Relaxed structures: IrCu

The outermost plane of Cu on both faces of a (100) film of IrCu was replaced by Al, Ag or Pt. The film has 10 atoms in its cell. They relaxed, at the in-plane lattice that an earlier step gave it.

A (100) film of IrCu, about 11 Å thick ({111} on the underlying cubic axes), relaxed in PBEsol (our DFT code):
10
Lattice="2.6782 0 0 0 4.5087 0 0 0 21.5963" pbc="T T F"
Cu 0 3.667 6.452
Ir 1.339 1.421 6.586
Ir 0 0.766 8.654
Cu 1.339 3.059 8.667
Ir 0 2.184 10.798
Cu 1.339 4.439 10.798
Cu 1.339 1.309 12.93
Ir 0 3.602 12.942
Ir 1.339 2.947 15.011
Cu 0 0.701 15.144

A (100) film of IrCu, about 11 Å thick ({111} on the underlying cubic axes), relaxed in LDA (SIESTA):
10
Lattice="2.6782 0 0 0 4.5087 0 0 0 21.5963" pbc="T T F"
Cu 0 3.626 6.54
Ir 1.339 1.382 6.642
Ir 0 0.762 8.69
Cu 1.339 3.059 8.685
Ir 0 2.184 10.798
Cu 1.339 4.439 10.798
Cu 1.339 1.309 12.911
Ir 0 3.607 12.906
Ir 1.339 2.986 14.955
Cu 0 0.742 15.056

A (100) film of IrCu, about 11 Å thick ({111} on the underlying cubic axes), with Al for the outermost Cu, relaxed in PBEsol (our DFT code):
10
Lattice="2.6782 0 0 0 4.5087 0 0 0 21.6915" pbc="T T F"
Al 0 3.78 6.323
Ir 1.339 1.552 6.608
Ir 0 0.783 8.684
Cu 1.339 3.079 8.728
Ir 0 2.184 10.846
Cu 1.339 4.439 10.846
Cu 1.339 1.29 12.964
Ir 0 3.585 13.007
Ir 1.339 2.817 15.083
Al 0 0.588 15.368

A (100) film of IrCu, about 11 Å thick ({111} on the underlying cubic axes), with Al for the outermost Cu, relaxed in LDA (SIESTA):
10
Lattice="2.6782 0 0 0 4.5087 0 0 0 21.6915" pbc="T T F"
Al 0 3.781 6.389
Ir 1.339 1.556 6.661
Ir 0 0.782 8.717
Cu 1.339 3.082 8.758
Ir 0 2.184 10.846
Cu 1.339 4.439 10.846
Cu 1.339 1.286 12.933
Ir 0 3.587 12.974
Ir 1.339 2.812 15.03
Al 0 0.588 15.302

A (100) film of IrCu, about 11 Å thick ({111} on the underlying cubic axes), with Ag for the outermost Cu, relaxed in PBEsol (our DFT code):
10
Lattice="2.6782 0 0 0 4.5087 0 0 0 21.6915" pbc="T T F"
Ag 0 3.767 6.127
Ir 1.339 1.512 6.643
Ir 0 0.797 8.703
Cu 1.339 3.103 8.725
Ir 0 2.184 10.846
Cu 1.339 4.439 10.846
Cu 1.339 1.265 12.966
Ir 0 3.572 12.989
Ir 1.339 2.856 15.048
Ag 0 0.601 15.564

A (100) film of IrCu, about 11 Å thick ({111} on the underlying cubic axes), with Ag for the outermost Cu, relaxed in LDA (SIESTA):
10
Lattice="2.6782 0 0 0 4.5087 0 0 0 21.6915" pbc="T T F"
Ag 0 3.716 6.254
Ir 1.339 1.462 6.698
Ir 0 0.788 8.741
Cu 1.339 3.1 8.739
Ir 0 2.184 10.846
Cu 1.339 4.439 10.846
Cu 1.339 1.269 12.952
Ir 0 3.581 12.95
Ir 1.339 2.906 14.993
Ag 0 0.652 15.437

A (100) film of IrCu, about 11 Å thick ({111} on the underlying cubic axes), with Pt for the outermost Cu, relaxed in PBEsol (our DFT code):
10
Lattice="2.6782 0 0 0 4.5087 0 0 0 21.6915" pbc="T T F"
Pt 0 3.694 6.35
Ir 1.339 1.445 6.62
Ir 0 0.754 8.702
Cu 1.339 3.043 8.73
Ir 0 2.184 10.846
Cu 1.339 4.439 10.846
Cu 1.339 1.325 12.961
Ir 0 3.614 12.989
Ir 1.339 2.924 15.071
Pt 0 0.674 15.341

A (100) film of IrCu, about 11 Å thick ({111} on the underlying cubic axes), with Pt for the outermost Cu, relaxed in LDA (SIESTA):
10
Lattice="2.6782 0 0 0 4.5087 0 0 0 21.6915" pbc="T T F"
Pt 0 3.669 6.437
Ir 1.339 1.422 6.671
Ir 0 0.752 8.736
Cu 1.339 3.044 8.752
Ir 0 2.184 10.846
Cu 1.339 4.439 10.846
Cu 1.339 1.324 12.94
Ir 0 3.616 12.955
Ir 1.339 2.946 15.02
Pt 0 0.699 15.254
